Relaxed structures from a DFT study of Zr on In's site in In2O3 (Ia-3); C2-symmetric In site

They can include metastable forms, forms that only their symmetry keeps from distorting, and reference structures, such as a clean host or a free molecule. Many lattices were held, and may come from another functional.

A supercell with the defect (31 In, 48 O and 1 Zr atoms, charge +1), relaxed in r2SCAN:
80
Lattice="0 0 -10.1756 0 10.1756 0 10.1756 0 0" pbc="T T T"
O 6.515 3.742 -9.199
O 1.422 6.458 -9.196
O 8.76 8.83 -9.201
O 3.599 1.281 -9.135
O 9.195 1.423 -8.833
O 0.971 3.669 -8.83
O 8.83 6.056 -8.752
O 6.057 6.511 -8.843
O 4.08 8.758 -8.811
O 6.405 0.971 -8.746
O 3.743 4.089 -8.746
O 1.366 9.256 -8.707
In 5.105 2.562 -7.962
In 10.157 7.621 -7.967
Zr 2.882 0 -7.632
In 7.968 0 -7.632
In 2.203 5.088 -7.632
In 7.292 5.088 -7.632
In 10.157 2.555 -7.296
In 5.104 7.613 -7.302
O 1.367 0.92 -6.556
O 4.081 1.418 -6.454
O 8.83 4.119 -6.512
O 3.744 6.087 -6.518
O 6.405 9.205 -6.517
O 6.057 3.664 -6.42
O 0.972 6.506 -6.434
O 9.195 8.753 -6.431
O 8.761 1.346 -6.062
O 1.423 3.718 -6.067
O 6.515 6.434 -6.064
O 3.599 8.894 -6.129
In 5.102 0.012 -5.077
In 2.54 2.219 -5.061
In 7.638 2.892 -5.081
In 5.093 5.099 -5.08
In 10.174 5.085 -5.085
In 2.535 7.287 -5.088
In 7.63 7.97 -5.083
In 10.16 10.174 -5.076
O 6.519 1.348 -4.116
O 3.666 3.754 -4.112
O 8.749 6.431 -4.117
O 1.431 8.834 -4.118
O 0.974 1.422 -3.756
O 4.109 6.532 -3.755
O 3.746 0.971 -3.675
O 9.209 3.66 -3.745
O 6.432 4.12 -3.658
O 1.343 6.058 -3.663
O 6.05 8.753 -3.75
O 8.829 9.2 -3.656
In 5.095 2.552 -2.884
In 0 7.628 -2.886
In 2.205 0 -2.544
In 7.289 0 -2.544
In 2.883 5.088 -2.544
In 7.979 5.088 -2.544
In 0 2.548 -2.202
In 5.095 7.624 -2.204
O 8.83 0.976 -1.432
O 1.343 4.118 -1.424
O 6.433 6.056 -1.43
O 3.746 9.205 -1.414
O 6.051 1.422 -1.338
O 4.109 3.644 -1.333
O 9.21 6.517 -1.343
O 0.973 8.753 -1.332
O 1.432 1.342 -0.97
O 8.749 3.745 -0.971
O 3.667 6.421 -0.977
O 6.518 8.827 -0.971
In 10.16 0.002 -0.011
In 7.63 2.206 -0.005
In 2.534 2.889 0
In 5.093 5.077 -0.008
In 10.174 5.09 -0.003
In 7.638 7.283 -0.006
In 2.54 7.956 -0.027
In 5.102 10.163 -0.01

A supercell with the defect (63 In, 96 O and 1 Zr atoms, charge +1), relaxed in r2SCAN:
160
Lattice="-10.1756 -10.1756 0 -10.1756 0 -10.1756 0 -10.1756 -10.1756" pbc="T T T"
O -11.584 -11.524 -19.38
O -14.297 -13.842 -19.009
O -16.607 -16.273 -18.926
In -13.061 -15.26 -17.804
In -12.378 -10.176 -17.807
In -15.267 -12.72 -17.467
In -10.193 -7.623 -17.469
O -16.609 -14.303 -16.694
O -13.917 -11.148 -16.689
O -8.804 -9.257 -16.733
O -16.268 -18.932 -16.63
O -14.291 -16.692 -16.597
O -11.143 -11.597 -16.608
O -18.934 -16.639 -16.24
O -13.839 -13.919 -16.237
O -11.584 -8.828 -16.235
In -15.249 -20.339 -15.25
In -12.711 -17.46 -15.259
In -15.259 -15.257 -15.259
In -17.81 -13.065 -15.265
In -12.722 -12.379 -15.263
In -10.188 -10.179 -15.253
In -7.635 -7.96 -15.237
O -13.836 -19.002 -14.292
O -16.684 -16.604 -14.289
O -11.6 -13.919 -14.295
O -8.741 -11.516 -14.302
O -13.835 -8.832 -14.293
O -11.143 -16.689 -13.919
O -16.238 -13.836 -13.921
O -14.292 -11.6 -13.919
O -6.432 -9.206 -13.852
O -9.204 -8.753 -13.935
O -11.146 -6.518 -13.921
O -13.917 -16.233 -13.836
O -19.009 -14.295 -13.839
O -8.833 -14.291 -13.837
O -11.519 -11.151 -13.835
In -15.256 -17.8 -13.057
In -10.175 -12.723 -13.062
In -17.466 -15.263 -12.72
In -12.372 -15.263 -12.72
In -13.063 -10.175 -12.723
In -7.974 -10.179 -12.717
In -2.887 -10.176 -12.716
In -12.377 -5.088 -12.72
In -10.175 -17.804 -12.376
In -15.256 -12.727 -12.383
In -5.089 -12.72 -12.373
In -10.177 -7.631 -12.377
O -11.519 -19.376 -11.604
O -8.833 -16.236 -11.602
O -13.917 -14.294 -11.603
O -16.607 -11.145 -11.587
O -6.431 -11.147 -11.603
O -11.524 -9.204 -11.605
O -8.833 -6.056 -11.601
O -11.144 -13.839 -11.52
O -19.379 -11.598 -11.504
O -9.204 -11.601 -11.523
O -14.302 -8.75 -11.513
O -4.117 -8.751 -11.52
O -6.062 -6.516 -11.519
O -11.146 -3.658 -11.519
O -16.684 -13.923 -11.15
O -8.753 -8.829 -11.155
O -11.6 -16.608 -11.144
O -6.515 -13.927 -11.148
O -13.836 -11.524 -11.147
O -3.659 -11.519 -11.147
O -11.604 -6.43 -11.149
In -7.639 -17.464 -10.178
In -15.259 -15.27 -10.18
In -10.175 -15.262 -10.176
In -12.711 -13.067 -10.18
In -17.811 -12.392 -10.203
In -7.633 -12.378 -10.175
In -15.249 -10.188 -10.189
In -10.179 -10.177 -10.177
In -5.09 -10.174 -10.173
In -0.013 -10.173 -10.186
In -12.719 -7.973 -10.18
In -2.547 -7.973 -10.176
In -7.635 -7.287 -10.174
In -10.179 -5.086 -10.178
In -12.723 -2.889 -10.178
O -8.745 -13.925 -9.201
O -11.609 -11.517 -9.202
O -6.517 -8.828 -9.204
O -13.835 -6.433 -9.202
O -3.663 -6.432 -9.202
O -8.758 -3.712 -9.199
O -16.751 -8.898 -9.136
O -9.203 -16.694 -8.829
O -14.291 -13.834 -8.842
O -16.268 -11.595 -8.809
O -6.062 -11.601 -8.833
O -0.968 -8.755 -8.831
O -11.16 -8.748 -8.833
O -9.206 -6.501 -8.832
O -11.524 -4.118 -8.752
O -11.519 -14.293 -8.749
O -8.838 -11.148 -8.75
O -13.949 -9.206 -8.746
O -3.742 -9.203 -8.75
O -6.433 -6.048 -8.745
O -8.803 -0.918 -8.707
In -10.177 -12.721 -7.972
In -15.243 -7.614 -7.965
In -5.092 -7.631 -7.972
In -10.193 -2.553 -7.971
In -7.974 -15.27 -7.632
Zr -17.465 -10.176 -7.632
In -12.382 -10.176 -7.632
In -7.293 -10.176 -7.632
In -7.974 -5.081 -7.631
In -2.886 -5.091 -7.635
In -10.177 -7.63 -7.292
In -5.068 -2.562 -7.298
O -13.949 -11.144 -6.518
O -8.838 -9.203 -6.513
O -11.518 -6.058 -6.515
O -1.348 -6.057 -6.512
O -6.432 -4.079 -6.513
O -9.207 -13.849 -6.431
O -11.16 -11.604 -6.43
O -6.062 -8.751 -6.43
O -4.121 -6.508 -6.431
O -9.204 -3.657 -6.434
O -6.517 -11.524 -6.06
O -11.61 -8.834 -6.062
O -8.745 -6.426 -6.062
O -3.659 -3.742 -6.061
O -6.575 -1.278 -6.127
In -12.719 -12.379 -5.083
In -10.179 -10.175 -5.087
In -5.09 -10.177 -5.09
In -7.633 -7.973 -5.089
In -2.547 -7.287 -5.086
In -10.175 -5.089 -5.088
In -5.088 -5.084 -5.085
In -0.003 -5.09 -5.085
In -7.639 -2.888 -5.086
O -8.753 -11.522 -4.109
O -6.515 -6.425 -4.115
O -1.429 -3.746 -4.115
O -6.064 -3.646 -3.753
O -4.126 -1.425 -3.751
O -11.523 -11.148 -3.659
O -6.431 -9.204 -3.66
O -9.205 -8.75 -3.74
O -3.747 -6.058 -3.66
In -10.177 -12.721 -2.886
In -5.089 -7.631 -2.891
In -7.974 -10.173 -2.547
In -7.291 -5.088 -2.544
O -3.747 -4.118 -1.428
O -6.064 -6.53 -1.335
O -8.741 -8.835 -0.962
In -5.088 -5.092 -0.003

A supercell with the defect (31 In, 48 O and 1 Zr atoms, charge +1), relaxed in HSE06:
80
Lattice="0 0 -10.1514 0 10.1514 0 10.1514 0 0" pbc="T T T"
O 6.497 3.733 -9.176
O 1.417 6.444 -9.173
O 8.741 8.809 -9.178
O 3.589 1.279 -9.112
O 9.171 1.419 -8.811
O 0.969 3.663 -8.808
O 6.043 6.495 -8.821
O 4.069 8.74 -8.788
O 6.389 0.97 -8.726
O 3.733 4.078 -8.727
O 8.807 6.045 -8.732
O 1.365 9.234 -8.685
In 5.092 2.557 -7.945
In 10.133 7.603 -7.95
Zr 2.878 0 -7.614
In 7.95 0 -7.614
In 2.195 5.076 -7.614
In 7.273 5.076 -7.613
In 10.133 2.549 -7.277
In 5.091 7.595 -7.282
O 1.366 0.918 -6.541
O 8.807 4.107 -6.496
O 3.733 6.074 -6.501
O 6.389 9.181 -6.5
O 4.07 1.411 -6.44
O 6.042 3.656 -6.406
O 0.97 6.488 -6.419
O 9.17 8.732 -6.416
O 1.417 3.707 -6.054
O 6.498 6.419 -6.05
O 3.589 8.872 -6.116
O 8.742 1.343 -6.05
In 5.089 0.011 -5.064
In 7.619 2.886 -5.069
In 5.08 5.086 -5.068
In 10.148 5.072 -5.073
In 2.526 7.267 -5.076
In 7.611 7.951 -5.07
In 10.136 10.148 -5.065
In 2.533 2.212 -5.049
O 6.501 1.345 -4.105
O 3.657 3.744 -4.1
O 8.728 6.416 -4.105
O 1.426 8.811 -4.105
O 3.736 0.97 -3.668
O 0.972 1.417 -3.747
O 9.184 3.652 -3.735
O 6.416 4.108 -3.651
O 1.339 6.044 -3.656
O 4.097 6.514 -3.745
O 6.037 8.733 -3.74
O 8.807 9.176 -3.649
In 5.082 2.546 -2.878
In 10.15 7.609 -2.88
In 2.198 0 -2.538
In 7.271 0 -2.538
In 2.876 5.076 -2.538
In 7.959 5.076 -2.538
In 10.15 2.542 -2.196
In 5.082 7.606 -2.198
O 8.808 0.975 -1.427
O 1.339 4.107 -1.42
O 6.417 6.044 -1.425
O 3.736 9.182 -1.409
O 6.038 1.418 -1.336
O 4.097 3.637 -1.331
O 9.184 6.5 -1.341
O 0.972 8.734 -1.329
O 1.426 1.34 -0.97
O 8.728 3.736 -0.971
O 3.658 6.408 -0.976
O 6.501 8.806 -0.971
In 10.136 0.003 -0.011
In 7.611 2.2 -0.005
In 2.526 2.884 0
In 5.08 5.066 -0.008
In 10.148 5.079 -0.003
In 7.619 7.265 -0.006
In 2.533 7.94 -0.027
In 5.089 10.14 -0.012

A supercell with the defect (31 In, 48 O and 1 Zr atoms, charge +1), relaxed in PBEsol:
80
Lattice="0 0 -10.1698 0 10.1698 0 10.1698 0 0" pbc="T T T"
In 2.532 2.887 -10.168
O 6.508 3.739 -9.193
O 1.42 6.456 -9.189
O 8.755 8.825 -9.194
O 3.594 1.277 -9.126
O 9.188 1.421 -8.828
O 0.971 3.669 -8.824
O 6.055 6.505 -8.838
O 4.074 8.754 -8.804
O 6.4 0.972 -8.742
O 3.74 4.085 -8.743
O 8.825 6.055 -8.748
O 1.365 9.255 -8.7
In 5.101 2.56 -7.958
In 10.152 7.619 -7.965
Zr 2.882 0 -7.628
In 7.964 0 -7.627
In 2.2 5.085 -7.627
In 7.286 5.085 -7.627
In 10.152 2.551 -7.289
In 5.1 7.61 -7.297
O 1.366 0.916 -6.555
O 4.075 1.416 -6.452
O 8.824 4.115 -6.507
O 3.741 6.086 -6.512
O 6.4 9.198 -6.512
O 6.054 3.665 -6.416
O 0.972 6.5 -6.431
O 9.188 8.749 -6.427
O 8.757 1.345 -6.06
O 1.421 3.714 -6.065
O 6.509 6.431 -6.061
O 3.594 8.893 -6.13
In 5.097 0.013 -5.076
In 2.539 2.214 -5.06
In 7.633 2.893 -5.078
In 5.089 5.096 -5.077
In 10.168 5.082 -5.082
In 2.532 7.283 -5.087
In 7.624 7.968 -5.079
In 10.154 10.168 -5.075
O 6.512 1.348 -4.112
O 3.665 3.752 -4.108
O 8.745 6.427 -4.114
O 1.428 8.828 -4.114
O 0.974 1.419 -3.754
O 4.104 6.527 -3.753
O 3.743 0.971 -3.675
O 9.202 3.659 -3.742
O 6.428 4.116 -3.657
O 1.341 6.056 -3.663
O 6.046 8.749 -3.748
O 8.823 9.194 -3.655
In 5.091 2.55 -2.884
In 0 7.623 -2.887
In 2.202 0 -2.542
In 7.282 0 -2.542
In 2.882 5.085 -2.543
In 7.976 5.085 -2.543
In 0 2.546 -2.199
In 5.091 7.62 -2.2
O 8.824 0.976 -1.429
O 1.341 4.114 -1.421
O 6.428 6.053 -1.428
O 3.743 9.199 -1.411
O 6.047 1.419 -1.337
O 4.104 3.643 -1.333
O 9.203 6.512 -1.343
O 0.974 8.75 -1.331
O 1.429 1.341 -0.97
O 8.745 3.743 -0.972
O 3.666 6.418 -0.977
O 6.512 8.821 -0.972
In 10.154 0.002 -0.01
In 7.625 2.203 -0.005
In 5.089 5.073 -0.008
In 10.168 5.088 -0.003
In 7.633 7.277 -0.006
In 2.538 7.955 -0.025
In 5.097 10.157 -0.008
